Relaxed structures: Ag2BiSbO6

In Ag2BiSbO6, every Sb atom was replaced by P or As. Each began in the structure of Ag2BiSbO6, and the atoms and the lattice relaxed within its symmetry.

Ag2BiAsO6 (R3), held on the lattice of Ag2BiSbO6, relaxed in LDA (VASP):
{"group": "R3", "cell": {"a": 5.56, "c": 15.01}, "sites": [["Ag", "3a", 0, 0, 0.3685], ["Ag", "3a", 0, 0, 0.5939], ["As", "3a", 0, 0, 0.1638], ["Bi", "3a", 0, 0, 0.8408], ["O", "9b", 0.0627, 0.6914, 0.766], ["O", "9b", 0.0779, 0.3854, 0.9116]]}
